Orthorhombic Ga2AlAsSb2 from first principles

The starting structure is that of GaSb (P6_3mc), with 1/3 of the Sb replaced by As and 1/3 of the Ga replaced by Al in one ordered arrangement.

Method
The geometry is from PBEsol (VASP, 450 eV cutoff) under symmetry constraints. Values from the machine-learned potential PET-OMat-S+D3(BJ) and r2SCAN (VASP) follow a separate relaxation.

Computing times, on virtual CPUs of a shared Intel Xeon server
Method | k-points | One run
PBEsol (VASP) | 7×4×3 | 3 min on 2 CPUs
r2SCAN (VASP) | 7×4×3 | 5.7 min on 6 CPUs
PET-OMat-S+D3(BJ) | n/a | under 1 s on 1 CPU
One run is the wall time to compute the 12-atom cell from scratch, at fixed geometry with those k-points, plus any analysis of its bands, orbitals and charges, which differs between methods.

The hardness isn't simulated, but is estimated as 0.151 times the shear modulus, by Teter's empirical rule. In tests on known covalent crystals, that was typically within 20% of the measured hardness, and at times 50% off. It leaves out the hardening of real samples by alloying, dopants and other defects.

Structure
The crystal is orthorhombic (Cmc21). Its primitive cell in extended XYZ format, in Å:
12
Lattice="4.2202 -0.0001 0 0 0 -6.9402 -2.1104 10.9578 0" pbc="T T T"
Al 2.11 8.34 -0.076
Al 0 2.618 -3.546
Ga 0 4.97 -6.823
Ga 2.11 5.987 -3.353
Ga -0.001 9.736 -3.509
Ga 2.11 1.222 -0.039
As 0 4.962 -4.3
As 2.11 5.996 -0.83
Sb 2.11 8.435 -4.354
Sb 0 9.692 -0.894
Sb 2.11 1.265 -4.364
Sb 0 2.522 -0.884

Al has 1 As at 2.46 and 3 Sb at 2.64 to 2.66 Å.

Stability
At 0 K, PBEsol finds no imaginary vibration at the zone centre.

Properties
Property | Method and value
Formation energy (eV/atom) | PBEsol gives −0.154, PET-OMat-S+D3(BJ) gives −0.129, r2SCAN gives −0.283
Bulk modulus (GPa) | PET-OMat-S+D3(BJ) gives 55
Vickers hardness estimate (GPa) | PET-OMat-S+D3(BJ) gives 4.6
Shear modulus (GPa) | PET-OMat-S+D3(BJ) gives 31